Relaxed structures from a DFT study of interstitial W in AlP (F-43m)

They can include metastable forms and reference structures, such as a clean host or a free molecule. Learned potentials proposed many of the starting structures, and made any amorphous part.

A periodic cell (Al64P64W, charge +1, net moment 1 μB), relaxed in r2SCAN:
129
Lattice="-10.9567 0 10.9567 0 10.9567 10.9567 -10.9567 10.9567 0" pbc="T T T"
Al -0.008 0.017 0.008
Al -2.731 0.017 2.732
Al -5.476 2.746 2.743
Al -8.215 5.484 2.742
Al -2.745 5.476 2.744
Al -10.957 8.226 2.738
Al -5.483 8.219 2.74
Al -8.226 10.961 2.743
P -4.115 4.115 4.115
P -6.848 6.854 4.11
P -9.586 9.587 4.11
P -12.325 12.337 4.111
Al -8.214 2.741 5.481
Al -2.743 2.745 5.477
Al -10.952 5.484 5.481
Al -5.483 5.485 5.482
Al -8.215 8.222 5.481
Al -2.742 8.219 5.483
Al -10.953 10.961 5.47
Al -5.483 10.968 5.483
P -6.848 4.112 6.848
P -9.585 6.854 6.847
P -4.111 6.854 6.848
P -12.328 9.582 6.838
P -6.848 9.596 6.848
P -15.07 12.325 6.848
P -9.576 12.341 6.838
P -12.325 15.075 6.847
Al -10.953 2.744 8.22
Al -5.482 2.742 8.215
Al -8.213 5.485 8.214
Al -2.744 5.484 8.216
Al -10.954 8.22 8.213
Al -5.481 8.222 8.216
Al -13.679 10.967 8.199
Al -8.211 10.968 8.213
Al -2.743 10.961 8.225
Al -10.985 13.668 8.197
Al -10.942 19.181 8.237
Al -16.341 8.312 8.301
Al -8.37 16.362 8.364
P -9.581 4.115 9.581
P -12.325 6.848 9.58
P -6.848 6.854 9.586
P -15.016 9.626 9.637
P -9.575 9.588 9.577
P -4.109 9.587 9.586
P -17.806 12.324 9.581
P -12.33 12.319 9.592
P -6.835 12.344 9.573
P -15.072 15.072 9.583
P -12.326 17.807 9.585
P -9.656 14.986 9.657
Al -10.946 10.946 10.948
Al -13.707 13.697 10.946
Al -13.688 2.742 10.964
Al -8.22 2.745 10.953
Al -10.95 5.476 10.952
Al -5.481 5.484 10.954
Al -13.674 8.198 10.977
Al -8.212 8.22 10.956
Al -2.739 8.224 10.958
Al -16.454 10.967 10.972
Al -5.469 10.961 10.952
Al -8.194 13.669 10.983
Al -10.983 16.448 10.982
P -12.326 4.122 12.327
P -15.073 6.847 12.325
P -9.581 6.849 12.326
P -17.816 9.58 12.321
P -12.326 9.593 12.326
P -6.835 9.581 12.331
P -20.542 12.337 12.327
P -15.063 12.319 12.323
P -9.588 12.32 12.33
P -4.112 12.336 12.325
P -12.326 15.048 12.326
P -17.808 15.076 12.331
P -6.844 15.077 12.322
P -15.068 17.807 12.328
P -9.585 17.808 12.325
P -12.327 20.553 12.326
Al -10.963 2.743 13.689
Al -10.978 8.199 13.675
Al -13.706 10.946 13.705
Al -8.197 10.967 13.68
Al -16.457 13.668 13.669
Al -10.945 13.697 13.707
Al -19.18 16.437 13.708
Al -13.669 16.448 13.671
Al -16.414 19.179 13.714
P -9.635 9.627 15.017
P -14.997 14.987 14.997
P -12.327 6.848 15.072
P -15.077 9.588 15.075
P -17.817 12.342 15.078
P -12.323 12.32 15.061
P -6.846 12.324 15.071
P -20.553 15.077 15.057
P -9.581 15.072 15.071
P -17.788 17.798 15.104
P -12.326 17.808 15.068
P -15.058 20.562 15.058
Al -16.282 16.365 16.291
Al -8.309 8.31 16.351
Al -19.18 13.743 16.433
Al -21.904 16.434 16.431
Al -13.709 19.183 16.414
Al -16.424 21.906 16.428
Al -10.973 10.968 16.453
Al -13.668 13.669 16.457
P -12.324 9.581 17.814
P -15.078 12.342 17.815
P -9.583 12.325 17.805
P -12.328 15.076 17.807
P -17.807 15.177 17.803
P -20.51 17.797 17.821
W -17.804 17.798 17.805
P -15.097 17.8 17.788
P -17.804 20.523 17.805
Al -16.431 13.746 19.175
Al -13.705 16.435 19.179
Al -19.184 21.907 19.181
P -12.327 12.336 20.542
P -17.823 17.8 20.504
P -20.552 20.562 20.549
P -15.055 15.075 20.552
Al -16.43 16.436 21.899
Al -19.196 19.181 21.896

A periodic cell (Al64P64W, charge +3, net moment 3 μB), relaxed in r2SCAN:
129
Lattice="-10.9567 0 10.9567 0 10.9567 10.9567 -10.9567 10.9567 0" pbc="T T T"
Al -0.014 0.012 0.014
Al -2.725 2.723 0.013
Al -5.45 5.45 0.009
Al -8.244 8.244 0.006
Al -2.724 0.013 2.724
Al -5.465 2.74 2.742
Al -0.014 2.722 2.725
Al -2.741 5.463 2.742
Al -10.954 8.228 2.743
Al -8.23 10.952 2.743
Al -8.213 5.482 2.752
Al -5.483 8.213 2.753
P -4.109 4.108 4.11
P -6.847 6.847 4.115
P -9.586 9.585 4.111
P -12.326 12.325 4.111
Al -5.451 0.005 5.451
Al -2.741 2.739 5.466
Al -8.213 2.751 5.483
Al -10.945 5.483 5.483
Al -5.478 5.477 5.479
Al -0.006 5.45 5.451
Al -13.692 8.245 5.452
Al -8.217 8.216 5.479
Al -2.752 8.213 5.483
Al -5.483 10.944 5.483
Al -10.954 10.952 5.467
Al -8.245 13.69 5.451
P -6.848 4.114 6.848
P -9.582 6.848 6.849
P -4.114 6.847 6.848
P -12.326 9.579 6.848
P -6.848 9.583 6.848
P -15.074 12.327 6.848
P -9.578 12.326 6.847
P -12.327 15.074 6.848
Al -8.245 0.006 8.246
Al -10.954 2.74 8.231
Al -5.482 2.751 8.214
Al -13.688 5.449 8.247
Al -8.217 5.478 8.217
Al -2.75 5.482 8.214
Al -10.944 8.213 8.214
Al -5.479 8.216 8.217
Al -0.006 8.245 8.246
Al -8.213 10.944 8.213
Al -13.662 10.99 8.19
Al -2.742 10.952 8.231
Al -10.989 13.662 8.188
Al -5.45 13.688 8.247
Al -16.289 8.364 8.364
Al -8.362 16.291 8.362
P -9.586 4.109 9.586
P -12.324 6.848 9.58
P -6.848 6.848 9.582
P -9.586 9.588 9.586
P -4.11 9.585 9.586
P -17.804 12.327 9.58
P -12.327 12.329 9.594
P -6.847 12.325 9.58
P -15.067 15.068 9.585
P -12.326 17.805 9.579
P -14.974 9.674 9.678
P -9.671 14.976 9.673
Al -5.483 5.482 10.945
Al -8.214 8.213 10.944
Al -10.95 10.952 10.949
Al -8.231 2.739 10.955
Al -10.955 5.462 10.955
Al -13.66 8.188 10.993
Al -2.741 8.229 10.955
Al -16.461 10.99 10.99
Al -5.465 10.952 10.955
Al -13.703 13.704 10.95
Al -8.188 13.661 10.991
Al -10.988 16.461 10.989
P -12.327 4.108 12.327
P -15.073 6.849 12.329
P -9.58 6.848 12.324
P -17.804 9.579 12.326
P -12.326 9.597 12.327
P -6.848 9.579 12.325
P -20.543 12.324 12.327
P -15.059 12.329 12.327
P -9.595 12.328 12.327
P -4.11 12.326 12.326
P -17.806 15.074 12.325
P -12.327 15.061 12.326
P -6.848 15.073 12.329
P -15.074 17.806 12.326
P -9.578 17.805 12.326
P -12.325 20.541 12.327
Al -8.246 5.449 13.689
Al -10.992 8.187 13.66
Al -5.45 8.246 13.691
Al -13.703 10.952 13.703
Al -8.19 10.99 13.661
Al -16.465 13.663 13.663
Al -10.95 13.705 13.703
Al -13.664 16.462 13.664
P -9.678 9.675 14.973
P -14.979 14.977 14.98
P -12.328 6.848 15.073
P -15.066 9.587 15.067
P -17.806 12.326 15.074
P -12.326 12.329 15.057
P -6.848 12.327 15.074
P -20.555 15.056 15.056
P -9.586 15.068 15.068
P -17.803 17.804 15.133
P -12.327 17.806 15.075
P -15.056 20.555 15.056
Al -8.365 8.365 16.288
Al -16.291 16.29 16.29
Al -10.99 10.99 16.461
Al -13.662 13.662 16.465
P -12.326 9.579 17.804
P -15.073 12.325 17.805
P -9.579 12.327 17.804
P -17.803 15.134 17.806
P -12.325 15.073 17.805
P -20.476 17.805 17.807
W -17.805 17.807 17.804
P -15.134 17.802 17.804
P -17.806 20.477 17.806
P -12.327 12.325 20.543
P -17.805 17.803 20.475
P -15.056 15.057 20.554
P -20.552 20.553 20.554

A periodic cell (Al27P27W, charge +3, net moment 3 μB), relaxed in HSE06:
55
Lattice="-8.2175 0 8.2175 0 8.2175 8.2175 -8.2175 8.2175 0" pbc="T T T"
Al -0.012 2.694 2.707
Al -2.758 5.453 2.74
Al -5.518 8.197 2.702
P -4.12 4.096 4.099
P -6.851 6.825 4.1
P -9.607 9.581 4.101
Al -8.228 8.201 5.413
Al -2.759 2.733 5.461
Al -5.48 5.452 5.461
Al -0.011 5.487 5.498
Al -2.722 8.199 5.498
Al -10.82 5.61 5.619
Al -5.633 10.795 5.614
P -6.851 4.091 6.83
P -4.118 6.825 6.831
P -12.337 9.58 6.829
P -9.605 12.312 6.831
P -9.513 6.913 6.925
P -6.934 9.492 6.916
Al -5.513 2.694 8.207
Al -8.229 5.396 8.209
Al -2.722 5.486 8.207
Al -11.025 8.201 8.209
Al -5.429 8.201 8.209
Al -2.725 10.911 8.21
Al -8.228 10.992 8.209
Al -5.518 13.706 8.211
Al -8.227 16.415 8.211
P -6.946 6.916 9.491
P -9.522 9.492 9.503
P -9.606 4.091 9.587
P -12.338 6.825 9.586
P -15.082 9.568 9.572
P -4.12 9.581 9.588
P -12.33 12.308 9.648
P -6.851 12.311 9.586
P -9.594 15.056 9.573
Al -5.638 5.611 10.8
Al -10.824 10.794 10.805
Al -2.723 8.201 10.922
Al -8.226 13.705 10.919
Al -8.229 8.201 11.007
Al -5.481 10.949 10.958
P -9.605 6.825 12.319
P -12.339 9.639 12.316
P -6.851 9.58 12.318
P -15.008 12.307 12.325
W -12.337 12.315 12.318
P -9.666 12.311 12.31
P -12.335 14.984 12.318
Al -5.514 8.199 13.713
Al -8.229 10.912 13.712
P -12.345 12.31 14.99
P -9.59 9.565 15.064
P -15.082 15.057 15.062

A periodic cell (Al27P27W, charge +2, net moment 2 μB), relaxed in HSE06:
55
Lattice="-8.2175 0 8.2175 0 8.2175 8.2175 -8.2175 8.2175 0" pbc="T T T"
Al -2.759 5.457 2.733
Al -5.507 8.217 2.716
Al -8.229 10.919 2.718
P -4.121 4.097 4.099
P -6.855 6.828 4.094
P -9.603 9.579 4.105
Al -8.228 8.196 5.428
Al -2.756 2.731 5.465
Al -5.486 5.457 5.463
Al -0.012 5.481 5.491
Al -2.736 8.214 5.481
Al -10.85 5.629 5.578
Al -5.655 10.813 5.581
P -6.853 4.085 6.827
P -4.113 6.826 6.829
P -12.337 9.58 6.835
P -9.602 12.311 6.837
P -9.515 6.888 6.923
P -6.916 9.486 6.919
Al -8.216 5.397 8.222
Al -11.013 8.195 8.206
Al -5.432 8.184 8.225
Al -0.012 8.203 8.208
Al -13.72 10.921 8.214
Al -2.742 10.925 8.192
Al -8.225 10.978 8.209
Al -10.946 13.695 8.214
Al -5.51 13.697 8.19
P -6.902 6.869 9.53
P -9.516 9.483 9.513
P -9.612 4.085 9.584
P -12.347 6.829 9.582
P -15.085 9.573 9.572
P -4.116 9.585 9.585
P -12.313 12.296 9.624
P -6.855 12.319 9.582
P -9.597 15.063 9.572
Al -10.839 10.805 10.792
Al -5.582 5.572 10.873
Al -2.728 8.205 10.933
Al -8.246 13.697 10.93
Al -8.211 8.182 11
Al -5.485 10.95 10.952
P -9.609 6.828 12.32
P -6.854 9.585 12.318
P -12.334 9.653 12.317
P -15.047 12.301 12.338
W -12.337 12.318 12.319
P -9.678 12.302 12.306
P -12.322 15.033 12.332
Al -5.508 8.206 13.706
Al -8.244 10.923 13.694
P -12.348 12.305 14.973
P -9.595 9.57 15.059
P -15.084 15.062 15.056

A periodic cell (Al27P27W, charge +1, net moment 1 μB), relaxed in HSE06:
55
Lattice="-8.2175 0 8.2175 0 8.2175 8.2175 -8.2175 8.2175 0" pbc="T T T"
Al -2.758 5.465 2.737
Al -8.223 10.936 2.733
P -4.12 4.093 4.101
P -6.85 6.829 4.085
P -9.604 9.575 4.099
Al -8.239 8.178 5.429
Al -2.752 2.724 5.47
Al -10.881 5.545 5.544
Al -5.48 5.465 5.464
Al -8.216 13.684 5.494
Al -5.637 10.864 5.611
P -6.847 4.089 6.827
P -4.097 6.829 6.83
P -12.344 9.576 6.834
P -9.596 12.308 6.841
P -9.557 6.853 6.884
P -6.915 9.48 6.9
Al -8.227 5.41 8.21
Al -11.014 8.18 8.199
Al -5.442 8.178 8.219
Al -13.707 10.939 8.218
Al -2.75 10.939 8.199
Al -8.228 10.953 8.211
Al -10.94 13.683 8.225
Al -5.517 13.687 8.194
P -6.899 6.855 9.538
P -9.542 9.482 9.522
P -9.611 4.089 9.59
P -12.357 6.83 9.587
P -15.08 9.59 9.576
P -4.114 9.575 9.583
P -12.312 12.303 9.611
P -6.86 12.309 9.577
P -9.589 15.072 9.568
Al -10.817 10.869 10.811
Al -5.573 5.541 10.874
Al -13.714 8.236 10.945
Al -5.486 10.942 10.949
Al -8.239 13.689 10.922
Al -10.956 16.409 10.942
Al -8.219 8.178 10.992
P -9.608 6.829 12.336
P -6.854 9.576 12.319
P -12.34 9.674 12.316
P -15.049 12.302 12.342
W -12.337 12.309 12.318
P -9.622 12.309 12.292
P -12.337 15.032 12.318
Al -10.963 8.239 13.688
Al -8.234 10.937 13.686
Al -13.717 16.409 13.694
P -12.365 12.307 15.023
P -9.597 9.59 15.057
P -15.087 15.071 15.063
Al -8.228 8.223 16.425

A periodic cell (Al27P27W), relaxed in HSE06:
55
Lattice="-8.2175 0 8.2175 0 8.2175 8.2175 -8.2175 8.2175 0" pbc="T T T"
Al -2.74 5.478 2.742
P -4.109 4.107 4.111
P -6.846 6.842 4.096
P -9.591 9.588 4.105
Al -8.218 8.207 5.447
Al -5.478 5.478 5.479
Al -10.953 10.954 5.483
Al -10.878 5.56 5.561
Al -5.564 10.866 5.568
P -6.84 4.092 6.842
P -4.093 6.84 6.847
P -12.332 9.589 6.846
P -9.542 6.88 6.896
P -6.887 9.532 6.893
P -9.586 12.332 6.851
Al -8.219 0.011 8.217
Al -8.216 5.429 8.222
Al -10.991 8.207 8.219
Al -5.44 8.207 8.223
Al -13.683 10.955 8.243
Al -8.216 10.977 8.221
Al -10.947 13.69 8.245
P -6.891 6.882 9.546
P -9.595 4.091 9.599
P -12.342 6.842 9.593
P -9.544 9.532 9.55
P -15.067 9.593 9.588
P -4.1 9.589 9.596
P -12.315 12.334 9.623
P -6.849 12.334 9.59
P -9.581 15.081 9.581
Al -5.555 5.558 10.881
Al -10.871 10.866 10.871
Al -13.696 8.238 10.96
Al -8.214 8.206 10.996
Al -16.409 10.956 10.975
Al -5.481 10.955 10.956
Al -8.244 13.693 10.951
Al -10.958 16.408 10.964
P -9.59 6.841 12.344
P -12.33 9.624 12.324
P -6.842 9.59 12.336
P -15.027 12.335 12.341
W -12.328 12.339 12.326
P -9.626 12.338 12.314
P -12.327 15.035 12.33
Al -10.961 8.238 13.693
Al -8.242 10.959 13.684
Al -16.409 13.689 13.706
Al -13.692 16.409 13.697
P -12.341 12.339 15.032
P -9.591 9.595 15.065
P -15.073 15.08 15.073
Al -10.971 10.959 16.414
Al -13.705 13.693 16.413

A periodic cell (Al27P27W, charge +4, net moment 2 μB), relaxed in HSE06:
55
Lattice="-8.2175 0 8.2175 0 8.2175 8.2175 -8.2175 8.2175 0" pbc="T T T"
Al -0.117 0.132 0.092
Al -2.697 2.684 0.12
Al -5.532 5.543 0.214
Al -0.095 2.703 2.647
Al -2.638 0.117 2.656
Al -5.481 2.76 2.789
Al -8.187 5.491 2.762
Al -2.78 5.474 2.788
Al -5.499 8.2 2.771
P -4.129 4.119 4.137
P -6.847 6.849 4.127
P -9.574 9.617 4.157
Al -5.491 0.183 5.488
Al -8.217 2.775 5.506
Al -2.773 2.761 5.484
Al -10.753 5.504 5.473
Al -5.49 5.482 5.492
Al -0.216 5.502 5.517
Al -8.194 8.207 5.478
Al -2.774 8.197 5.507
Al -5.501 10.746 5.471
P -6.854 4.125 6.85
P -4.129 6.844 6.855
P -9.572 6.898 6.887
P -12.316 9.607 6.888
P -6.873 9.565 6.898
P -9.629 12.301 6.898
Al -5.503 2.767 8.204
Al -8.211 5.471 8.2
Al -2.783 5.487 8.215
Al -10.956 8.24 8.244
Al -5.48 8.184 8.218
Al -8.233 10.951 8.239
P -9.617 4.174 9.593
P -12.3 6.887 9.626
P -6.902 6.876 9.581
P -15.04 9.605 9.604
P -9.594 9.601 9.6
P -4.168 9.588 9.609
P -12.323 12.3 9.587
P -6.867 12.296 9.614
P -9.59 15.029 9.591
Al -5.46 5.523 10.781
Al -8.239 8.237 10.962
Al -10.958 10.951 10.958
P -9.618 6.886 12.313
P -12.304 9.563 12.309
P -6.897 9.616 12.324
P -9.569 12.313 12.295
P -12.329 15.06 12.326
P -15.063 12.309 12.376
W -13.707 13.699 13.715
P -9.635 9.628 15.043
P -12.336 12.344 15.039
P -15.099 15.051 15.109

A periodic cell (Al27P27W, charge -2, net moment 2 μB), relaxed in HSE06:
55
Lattice="-8.2175 0 8.2175 0 8.2175 8.2175 -8.2175 8.2175 0" pbc="T T T"
Al -0.031 0.023 0.017
Al -0.019 2.75 2.736
Al -5.489 8.213 2.731
P -4.102 4.103 4.111
P -6.853 6.841 4.112
P -9.587 9.59 4.096
Al -5.477 5.468 5.485
Al -13.686 8.184 5.502
Al -8.233 8.213 5.476
Al -2.725 8.203 5.483
Al -10.945 10.94 5.488
Al -5.499 10.907 5.452
P -9.595 6.843 6.845
P -9.565 12.321 6.847
P -6.851 4.107 6.865
P -4.101 6.836 6.859
P -12.328 9.584 6.858
P -6.853 9.566 6.851
Al -8.224 5.485 8.232
Al -10.962 8.203 8.218
Al -5.477 8.208 8.23
Al -13.692 10.948 8.242
Al -8.206 10.948 8.22
Al -10.935 13.678 8.228
P -9.605 4.109 9.581
P -12.339 6.846 9.584
P -6.831 6.833 9.603
P -15.084 9.598 9.601
P -9.579 9.574 9.602
P -4.108 9.607 9.569
P -12.318 12.33 9.604
P -6.844 12.331 9.582
P -9.586 15.064 9.591
Al -2.735 8.23 10.929
Al -10.955 5.487 10.957
Al -8.196 8.195 10.979
Al -5.483 10.946 10.956
Al -10.956 10.953 10.971
Al -13.664 13.694 10.998
Al -8.224 13.686 10.952
P -12.268 15.186 12.248
P -9.571 6.831 12.342
P -12.318 9.56 12.321
P -6.836 9.579 12.346
P -15.104 12.253 12.26
P -9.594 12.335 12.336
Al -8.223 10.95 13.699
Al -16.389 13.696 13.727
W -13.689 13.68 13.713
Al -10.979 13.741 13.651
P -9.61 9.608 15.071
P -12.316 12.282 15.084
P -15.157 15.186 15.139
Al -10.972 10.974 16.425
Al -13.749 13.743 16.416

A periodic cell (Al27P27W, charge +6), relaxed in HSE06:
55
Lattice="-8.2175 0 8.2175 0 8.2175 8.2175 -8.2175 8.2175 0" pbc="T T T"
Al -0.135 0.131 0.138
Al -2.588 2.583 0.131
Al -5.46 5.479 0.262
Al -2.584 0.127 2.589
Al -0.129 2.583 2.591
Al -5.45 2.757 2.762
Al -2.759 5.443 2.764
Al -8.164 5.469 2.773
Al -5.476 8.162 2.772
P -4.106 4.104 4.111
P -6.819 6.818 4.117
P -9.566 9.568 4.168
Al -5.469 0.263 5.466
Al -8.173 2.759 5.484
Al -2.759 2.757 5.456
Al -10.673 5.476 5.476
Al -5.466 5.452 5.471
Al -0.259 5.48 5.459
Al -8.164 8.159 5.463
Al -2.767 8.162 5.481
Al -5.466 10.675 5.468
P -6.826 4.103 6.83
P -4.112 6.818 6.824
P -9.545 6.879 6.892
P -6.871 9.548 6.876
P -12.272 9.606 6.884
P -9.597 12.279 6.871
Al -5.483 2.756 8.178
Al -8.172 5.443 8.176
Al -2.765 5.471 8.169
Al -10.924 8.228 8.231
Al -5.454 8.164 8.169
Al -8.214 10.934 8.219
P -6.888 6.883 9.543
P -9.575 4.148 9.577
P -12.264 6.88 9.612
P -14.99 9.569 9.588
P -9.579 9.599 9.575
P -4.158 9.57 9.571
P -12.283 12.279 9.553
P -6.868 12.278 9.603
P -9.574 14.976 9.581
Al -5.477 5.479 10.675
Al -8.23 8.231 10.921
Al -10.937 10.934 10.937
P -9.609 6.885 12.263
P -12.277 9.547 12.281
P -6.884 9.609 12.269
P -9.553 12.276 12.284
P -15.015 12.339 12.359
P -12.344 15.011 12.352
W -13.681 13.674 13.687
P -9.582 9.572 14.992
P -12.351 12.341 15.017
P -15.02 15.01 15.022

A periodic cell (Al27P27W, charge -1, net moment 1 μB), relaxed in HSE06:
55
Lattice="-8.2175 0 8.2175 0 8.2175 8.2175 -8.2175 8.2175 0" pbc="T T T"
Al -5.476 2.741 2.74
Al -2.741 5.477 2.738
P -4.108 4.116 4.11
P -6.85 6.84 4.099
P -9.591 9.591 4.102
Al -8.215 8.208 5.448
Al -2.741 2.741 5.481
Al -5.476 5.476 5.483
Al -2.762 8.232 5.47
Al -10.883 5.569 5.563
Al -5.532 10.845 5.588
P -6.842 4.087 6.848
P -4.1 6.846 6.847
P -12.325 9.593 6.843
P -9.586 12.34 6.847
P -9.533 6.883 6.889
P -6.895 9.536 6.903
Al -8.218 0.013 8.217
Al -8.217 5.429 8.222
Al -10.99 8.207 8.218
Al -5.441 8.206 8.225
Al -13.673 10.947 8.248
Al -8.216 10.984 8.221
Al -2.763 10.951 8.192
Al -10.962 13.692 8.244
P -9.536 9.536 9.541
P -9.593 4.086 9.594
P -12.335 6.848 9.591
P -6.9 6.883 9.552
P -15.062 9.587 9.596
P -4.105 9.592 9.597
P -12.323 12.338 9.62
P -6.85 12.342 9.595
P -9.586 15.084 9.577
Al -5.552 5.566 10.879
Al -10.902 10.845 10.851
Al -13.678 8.232 10.966
Al -8.216 8.206 10.995
Al -16.4 10.955 10.976
Al -8.256 13.691 10.956
Al -10.97 16.411 10.964
P -9.587 6.839 12.342
P -12.33 9.625 12.325
P -6.843 9.592 12.339
P -15.014 12.325 12.349
W -12.327 12.34 12.326
P -9.639 12.329 12.306
P -12.327 15.039 12.329
Al -8.251 10.958 13.682
Al -16.397 13.687 13.701
Al -13.68 16.412 13.697
P -12.333 12.342 15.034
P -9.595 9.589 15.057
P -15.068 15.082 15.077
Al -13.691 13.694 16.415

A periodic cell (Al27P27W, charge +5, net moment 1 μB), relaxed in HSE06:
55
Lattice="-8.2175 0 8.2175 0 8.2175 8.2175 -8.2175 8.2175 0" pbc="T T T"
Al -0.141 0.144 0.133
Al -2.658 2.676 0.12
Al -5.505 5.516 0.258
Al -2.628 0.142 2.623
Al -0.126 2.663 2.644
Al -5.474 2.767 2.788
Al -8.193 5.487 2.788
Al -2.779 5.473 2.786
Al -5.501 8.196 2.783
P -4.13 4.127 4.133
P -6.848 6.846 4.132
P -9.591 9.599 4.174
Al -5.501 0.215 5.493
Al -8.201 2.769 5.509
Al -2.783 2.77 5.478
Al -10.724 5.506 5.485
Al -5.49 5.482 5.492
Al -0.245 5.519 5.499
Al -8.197 8.193 5.482
Al -2.78 8.198 5.506
Al -5.487 10.724 5.489
P -4.131 6.846 6.849
P -6.851 4.126 6.852
P -9.571 6.898 6.906
P -12.312 9.615 6.891
P -6.891 9.57 6.894
P -9.623 12.303 6.884
Al -5.508 2.77 8.202
Al -8.2 5.47 8.202
Al -2.784 5.491 8.196
Al -10.956 8.247 8.247
Al -5.475 8.197 8.2
Al -8.235 10.96 8.237
P -9.601 4.178 9.602
P -12.295 6.897 9.631
P -6.905 6.904 9.569
P -15.032 9.603 9.612
P -9.6 9.617 9.592
P -4.17 9.604 9.593
P -12.314 12.303 9.576
P -6.883 12.295 9.629
P -9.596 15.011 9.6
Al -5.491 5.512 10.729
Al -8.251 8.251 10.949
Al -10.959 10.956 10.958
P -9.627 6.903 12.298
P -12.302 9.569 12.304
P -6.897 9.614 12.308
P -9.572 12.296 12.311
P -15.036 12.329 12.379
P -12.328 15.011 12.354
W -13.705 13.695 13.707
P -9.617 9.612 15.034
P -12.366 12.341 15.043
P -15.069 15.011 15.096

A periodic cell (Al27P27W, charge +3, net moment 3 μB), relaxed in DD-RSH-CAM:
55
Lattice="-8.2175 0 8.2175 0 8.2175 8.2175 -8.2175 8.2175 0" pbc="T T T"
Al -0.012 2.693 2.707
Al -2.758 5.453 2.74
Al -5.518 8.197 2.702
P -4.12 4.096 4.099
P -6.851 6.825 4.1
P -9.608 9.581 4.101
Al -8.228 8.201 5.413
Al -2.759 2.732 5.461
Al -5.48 5.452 5.461
Al -0.011 5.487 5.498
Al -2.722 8.199 5.498
Al -10.819 5.611 5.62
Al -5.633 10.794 5.615
P -6.851 4.091 6.83
P -4.118 6.825 6.831
P -12.337 9.58 6.829
P -9.605 12.311 6.831
P -9.511 6.915 6.927
P -6.935 9.491 6.917
Al -5.513 2.694 8.207
Al -8.229 5.396 8.209
Al -2.722 5.486 8.208
Al -11.025 8.2 8.209
Al -5.429 8.201 8.209
Al -2.724 10.911 8.21
Al -8.228 10.992 8.209
Al -5.518 13.706 8.211
Al -8.227 16.415 8.211
P -6.947 6.917 9.489
P -9.521 9.491 9.502
P -9.607 4.092 9.587
P -12.338 6.825 9.586
P -15.082 9.568 9.572
P -4.12 9.581 9.588
P -12.33 12.308 9.646
P -6.851 12.311 9.586
P -9.594 15.056 9.573
Al -5.639 5.612 10.799
Al -10.824 10.793 10.804
Al -2.723 8.2 10.922
Al -8.226 13.705 10.919
Al -8.229 8.201 11.007
Al -5.481 10.949 10.958
P -9.605 6.826 12.319
P -12.339 9.638 12.316
P -6.851 9.58 12.318
P -15.009 12.307 12.325
W -12.337 12.316 12.318
P -9.665 12.311 12.309
P -12.335 14.986 12.318
Al -5.515 8.199 13.713
Al -8.229 10.912 13.712
P -12.345 12.31 14.991
P -9.59 9.565 15.064
P -15.083 15.057 15.062

A periodic cell (Al27P27W, charge +2, net moment 2 μB), relaxed in DD-RSH-CAM:
55
Lattice="-8.2175 0 8.2175 0 8.2175 8.2175 -8.2175 8.2175 0" pbc="T T T"
Al -2.759 5.457 2.733
Al -5.507 8.217 2.716
Al -8.229 10.919 2.718
P -4.121 4.097 4.099
P -6.855 6.828 4.094
P -9.603 9.579 4.104
Al -8.228 8.196 5.428
Al -2.756 2.73 5.465
Al -5.486 5.457 5.463
Al -0.012 5.481 5.491
Al -2.736 8.214 5.482
Al -10.848 5.629 5.58
Al -5.656 10.813 5.582
P -6.853 4.085 6.827
P -4.113 6.826 6.829
P -12.337 9.58 6.834
P -9.602 12.311 6.837
P -9.513 6.89 6.924
P -6.916 9.485 6.92
Al -8.215 5.397 8.223
Al -11.013 8.195 8.207
Al -5.432 8.183 8.225
Al -0.012 8.203 8.208
Al -13.72 10.921 8.213
Al -2.742 10.925 8.191
Al -8.225 10.977 8.209
Al -10.945 13.696 8.214
Al -5.51 13.696 8.19
P -6.902 6.869 9.531
P -9.515 9.482 9.513
P -9.612 4.085 9.584
P -12.347 6.829 9.582
P -15.085 9.574 9.572
P -4.116 9.585 9.585
P -12.313 12.297 9.621
P -6.856 12.318 9.582
P -9.597 15.063 9.572
Al -10.84 10.806 10.79
Al -5.582 5.569 10.872
Al -2.728 8.205 10.933
Al -8.246 13.697 10.93
Al -8.211 8.182 11
Al -5.485 10.95 10.952
P -9.609 6.828 12.32
P -6.854 9.585 12.318
P -12.334 9.652 12.316
P -15.048 12.301 12.338
W -12.338 12.319 12.318
P -9.678 12.303 12.306
P -12.322 15.033 12.333
Al -5.507 8.205 13.706
Al -8.245 10.924 13.694
P -12.348 12.306 14.974
P -9.595 9.571 15.06
P -15.085 15.063 15.056

A periodic cell (Al27P27W, charge +1, net moment 1 μB), relaxed in DD-RSH-CAM:
55
Lattice="-8.2175 0 8.2175 0 8.2175 8.2175 -8.2175 8.2175 0" pbc="T T T"
Al -2.758 5.465 2.737
Al -8.223 10.936 2.733
P -4.12 4.093 4.101
P -6.85 6.829 4.085
P -9.604 9.575 4.099
Al -8.239 8.178 5.429
Al -2.752 2.724 5.47
Al -10.881 5.545 5.544
Al -5.48 5.465 5.464
Al -8.216 13.684 5.494
Al -5.637 10.864 5.611
P -6.847 4.089 6.827
P -4.097 6.829 6.83
P -12.344 9.576 6.834
P -9.596 12.308 6.841
P -9.557 6.853 6.884
P -6.915 9.48 6.9
Al -8.227 5.41 8.21
Al -11.014 8.18 8.199
Al -5.442 8.178 8.219
Al -13.707 10.939 8.218
Al -2.75 10.939 8.199
Al -8.228 10.953 8.211
Al -10.94 13.683 8.225
Al -5.517 13.687 8.194
P -6.899 6.855 9.538
P -9.542 9.482 9.522
P -9.611 4.089 9.59
P -12.357 6.83 9.587
P -15.08 9.59 9.576
P -4.114 9.575 9.583
P -12.312 12.303 9.611
P -6.86 12.309 9.577
P -9.589 15.072 9.568
Al -10.817 10.869 10.811
Al -5.573 5.541 10.874
Al -13.714 8.236 10.945
Al -5.486 10.942 10.949
Al -8.239 13.689 10.922
Al -10.956 16.409 10.942
Al -8.219 8.178 10.992
P -9.608 6.829 12.336
P -6.854 9.576 12.319
P -12.34 9.674 12.316
P -15.049 12.302 12.342
W -12.337 12.309 12.318
P -9.622 12.309 12.292
P -12.337 15.032 12.318
Al -10.963 8.239 13.688
Al -8.234 10.937 13.686
Al -13.717 16.409 13.694
P -12.365 12.307 15.023
P -9.597 9.59 15.057
P -15.087 15.071 15.063
Al -8.228 8.223 16.425
